Relaxed structures: Cu2ZnGeSe4

In Cu2ZnGeSe4, one Cu atom in 10 was replaced by Al, In or Te. All runs used one cell of 40 atoms, in which the atoms and the lattice relaxed.

Al substituting for Cu in Cu2ZnGeSe4 (I-42m), 1 in 10, relaxed in r2SCAN:
{"group": "I-4", "cell": {"a": 12.596, "c": 11.234}, "sites": [["Al", "2b", 0, 0, 0.5], ["Cu", "2a", 0, 0, 0], ["Cu", "8g", 0.0964, 0.3015, 0.0012], ["Cu", "8g", 0.1033, 0.3, 0.5064], ["Ge", "2d", 0, 0.5, 0.75], ["Ge", "8g", 0.1059, 0.7989, 0.246], ["Se", "8g", 0.0489, 0.6463, 0.6201], ["Se", "8g", 0.0494, 0.1509, 0.8824], ["Se", "8g", 0.0528, 0.6483, 0.1198], ["Se", "8g", 0.0534, 0.1503, 0.3814], ["Se", "8g", 0.2453, 0.2488, 0.1209], ["Zn", "2c", 0, 0.5, 0.25], ["Zn", "8g", 0.0955, 0.7944, 0.7519]]}

Al substituting for Cu in Cu2ZnGeSe4 (I-42m), 1 in 10, relaxed in PBEsol:
{"group": "I-4", "cell": {"a": 12.539, "c": 11.13}, "sites": [["Al", "2b", 0, 0, 0.5], ["Cu", "2a", 0, 0, 0], ["Cu", "8g", 0.0967, 0.3017, 0.001], ["Cu", "8g", 0.1029, 0.2997, 0.5063], ["Ge", "2d", 0, 0.5, 0.75], ["Ge", "8g", 0.1063, 0.7987, 0.2456], ["Se", "8g", 0.0487, 0.1511, 0.8842], ["Se", "8g", 0.0494, 0.6477, 0.6183], ["Se", "8g", 0.0525, 0.6474, 0.118], ["Se", "8g", 0.0536, 0.1517, 0.3805], ["Se", "8g", 0.2451, 0.2481, 0.119], ["Zn", "2c", 0, 0.5, 0.25], ["Zn", "8g", 0.0955, 0.7946, 0.752]]}

Al substituting for Cu in Cu2ZnGeSe4 (I-42m), 1 in 10, relaxed in r2SCAN+rVV10:
{"group": "I-4", "cell": {"a": 12.54, "c": 11.175}, "sites": [["Al", "2b", 0, 0, 0.5], ["Cu", "2a", 0, 0, 0], ["Cu", "8g", 0.0963, 0.3017, 0.0012], ["Cu", "8g", 0.1032, 0.2997, 0.5064], ["Ge", "2d", 0, 0.5, 0.75], ["Ge", "8g", 0.1059, 0.7988, 0.2459], ["Se", "8g", 0.049, 0.6465, 0.6198], ["Se", "8g", 0.0492, 0.1509, 0.8826], ["Se", "8g", 0.0529, 0.6481, 0.1196], ["Se", "8g", 0.0534, 0.1506, 0.381], ["Se", "8g", 0.2451, 0.2488, 0.1207], ["Zn", "2c", 0, 0.5, 0.25], ["Zn", "8g", 0.0955, 0.7944, 0.7519]]}

In substituting for Cu in Cu2ZnGeSe4 (I-42m), 1 in 10, relaxed in r2SCAN:
{"group": "I-4", "cell": {"a": 12.646, "c": 11.279}, "sites": [["Cu", "2a", 0, 0, 0], ["Cu", "8g", 0.0985, 0.3009, 0.9996], ["Cu", "8g", 0.1015, 0.3037, 0.5059], ["Ge", "2d", 0, 0.5, 0.75], ["Ge", "8g", 0.1059, 0.7976, 0.2434], ["In", "2b", 0, 0, 0.5], ["Se", "8g", 0.0492, 0.1504, 0.8829], ["Se", "8g", 0.0497, 0.6479, 0.1185], ["Se", "8g", 0.0499, 0.6472, 0.6219], ["Se", "8g", 0.0559, 0.1612, 0.3709], ["Se", "8g", 0.2483, 0.2508, 0.1182], ["Zn", "2c", 0, 0.5, 0.25], ["Zn", "8g", 0.0974, 0.7924, 0.7568]]}

In substituting for Cu in Cu2ZnGeSe4 (I-42m), 1 in 10, relaxed in PBEsol:
{"group": "I-4", "cell": {"a": 12.588, "c": 11.171}, "sites": [["Cu", "2a", 0, 0, 0], ["Cu", "8g", 0.0988, 0.3011, 0.9993], ["Cu", "8g", 0.1013, 0.3033, 0.5058], ["Ge", "2d", 0, 0.5, 0.75], ["Ge", "8g", 0.1062, 0.7974, 0.2432], ["In", "2b", 0, 0, 0.5], ["Se", "8g", 0.0487, 0.1506, 0.8847], ["Se", "8g", 0.0493, 0.647, 0.1167], ["Se", "8g", 0.0503, 0.6486, 0.62], ["Se", "8g", 0.0563, 0.1623, 0.3706], ["Se", "8g", 0.248, 0.2501, 0.1164], ["Zn", "2c", 0, 0.5, 0.25], ["Zn", "8g", 0.0973, 0.7928, 0.7566]]}

In substituting for Cu in Cu2ZnGeSe4 (I-42m), 1 in 10, relaxed in r2SCAN+rVV10:
{"group": "I-4", "cell": {"a": 12.589, "c": 11.218}, "sites": [["Cu", "2a", 0, 0, 0], ["Cu", "8g", 0.0985, 0.301, 0.9995], ["Cu", "8g", 0.1013, 0.3034, 0.5059], ["Ge", "2d", 0, 0.5, 0.75], ["Ge", "8g", 0.106, 0.7975, 0.2432], ["In", "2b", 0, 0, 0.5], ["Se", "8g", 0.0491, 0.1504, 0.8831], ["Se", "8g", 0.0497, 0.6476, 0.1183], ["Se", "8g", 0.0501, 0.6475, 0.6216], ["Se", "8g", 0.056, 0.1614, 0.3706], ["Se", "8g", 0.2483, 0.2508, 0.1179], ["Zn", "2c", 0, 0.5, 0.25], ["Zn", "8g", 0.0974, 0.7924, 0.7568]]}

Te substituting for Cu in Cu2ZnGeSe4 (I-42m), 1 in 10, relaxed in r2SCAN:
40
Lattice="-8.4556 2.8004 5.7383 -2.8462 -8.2763 5.6373 8.4505 -2.699 5.6817" pbc="T T T"
Zn -0.001 0.001 0.041
Cu -2.82 -0.016 2.887
Cu 0.029 -2.611 2.958
Se -1.435 -4.055 4.21
Se 1.348 -1.156 4.329
Ge -5.868 -0.226 5.474
Ge -0.088 -5.465 5.639
Zn -2.893 -2.682 5.711
Zn 2.731 -2.652 5.701
Ge -0.105 0.019 5.784
Se -3.941 0.819 6.388
Se -1.392 -6.856 7.079
Se 1.289 -4.132 7.121
Se 6.994 -4.095 7.146
Se -4.24 -4.099 7.262
Se -7.123 -1.279 7.261
Se -1.512 -1.281 7.278
Te 1.164 -8.606 8.19
Cu 2.686 -5.573 8.406
Cu -2.724 -5.494 8.505
Cu -0.078 -2.729 8.508
Cu -5.643 -2.647 8.581
Cu -2.895 0.331 8.676
Se 4.115 -4.189 9.731
Se -4.175 -6.896 9.807
Se -7.182 -4.007 9.869
Se 1.321 -1.333 9.872
Se 4.196 -9.465 9.991
Se -1.469 -4.046 9.972
Se -4.252 -1.25 9.976
Se 1.458 -6.642 10.251
Zn -5.587 -5.358 11.143
Ge -2.848 -2.64 11.401
Ge 2.801 -8.149 11.527
Zn -0.208 -5.407 11.608
Se -4.271 -4.052 12.763
Se 1.375 -9.566 12.866
Se -1.625 -6.878 12.941
Cu -0.066 -8.208 14.208
Cu -2.89 -5.319 14.281

Te substituting for Cu in Cu2ZnGeSe4 (I-42m), 1 in 10, relaxed in PBEsol:
40
Lattice="-8.4049 2.7961 5.68 -2.8256 -8.2365 5.5721 8.3931 -2.6901 5.6118" pbc="T T T"
Cu -2.806 -0.012 2.844
Cu 0.057 -2.593 2.932
Se -1.429 -4.012 4.142
Se 1.398 -1.114 4.214
Ge -5.843 -0.226 5.424
Zn -2.831 -8.231 5.618
Ge -0.083 -5.434 5.573
Zn -2.877 -2.656 5.645
Zn 2.712 -2.63 5.614
Ge -0.105 0.011 5.704
Se -3.874 0.782 6.335
Se -1.362 -6.849 7.036
Se 1.289 -4.08 7.051
Se 6.96 -4.076 7.091
Se -4.194 -4.073 7.194
Se -7.093 -1.29 7.218
Se -1.518 -1.281 7.223
Te 1.152 -8.547 8.109
Cu 2.653 -5.539 8.307
Cu -2.703 -5.478 8.405
Cu -0.078 -2.708 8.426
Cu -5.6 -2.645 8.485
Cu -2.891 0.314 8.579
Se 4.093 -4.167 9.598
Se -4.167 -6.851 9.67
Se -7.13 -3.992 9.739
Se 1.301 -1.302 9.75
Se 4.173 -9.432 9.839
Se -1.461 -4.033 9.841
Se -4.243 -1.231 9.847
Se 1.432 -6.578 10.116
Zn -5.573 -5.349 11.024
Ge -2.845 -2.63 11.286
Ge 2.781 -8.113 11.384
Zn -0.231 -5.371 11.488
Se 1.346 -9.53 12.727
Se -4.288 -4.05 12.65
Se -1.623 -6.836 12.818
Cu -0.069 -8.164 14.04
Cu -2.874 -5.275 14.119

Te substituting for Cu in Cu2ZnGeSe4 (I-42m), 1 in 10, relaxed in r2SCAN+rVV10:
40
Lattice="-8.421 2.7932 5.7098 -2.8309 -8.2234 5.5993 8.4132 -2.6832 5.6453" pbc="T T T"
Cu 0.048 -2.578 2.945
Cu -2.811 -0.02 2.877
Se -1.424 -4.013 4.182
Se 1.363 -1.116 4.29
Ge -5.852 -0.228 5.439
Zn -2.829 -8.222 5.646
Ge -0.087 -5.428 5.602
Zn -2.885 -2.657 5.675
Zn 2.722 -2.626 5.656
Ge -0.108 0.025 5.752
Se -3.918 0.799 6.34
Se -1.375 -6.82 7.048
Se 1.29 -4.098 7.071
Se 6.964 -4.069 7.107
Se -4.219 -4.068 7.221
Se -7.095 -1.263 7.231
Se -1.508 -1.274 7.242
Te 1.161 -8.56 8.124
Cu 2.656 -5.555 8.35
Cu -2.704 -5.456 8.453
Cu -0.071 -2.712 8.457
Cu -5.612 -2.624 8.532
Cu -2.87 0.334 8.623
Se -4.159 -6.845 9.741
Se 4.088 -4.173 9.66
Se -7.153 -3.972 9.807
Se 1.31 -1.312 9.815
Se 4.184 -9.402 9.927
Se -1.46 -4.015 9.913
Se -4.233 -1.226 9.914
Se 1.428 -6.597 10.187
Zn -5.568 -5.32 11.075
Ge -2.837 -2.613 11.335
Ge 2.785 -8.093 11.452
Zn -0.216 -5.364 11.554
Se -4.258 -4.021 12.687
Se 1.367 -9.508 12.788
Se -1.627 -6.827 12.877
Cu -0.062 -8.15 14.119
Cu -2.876 -5.261 14.203
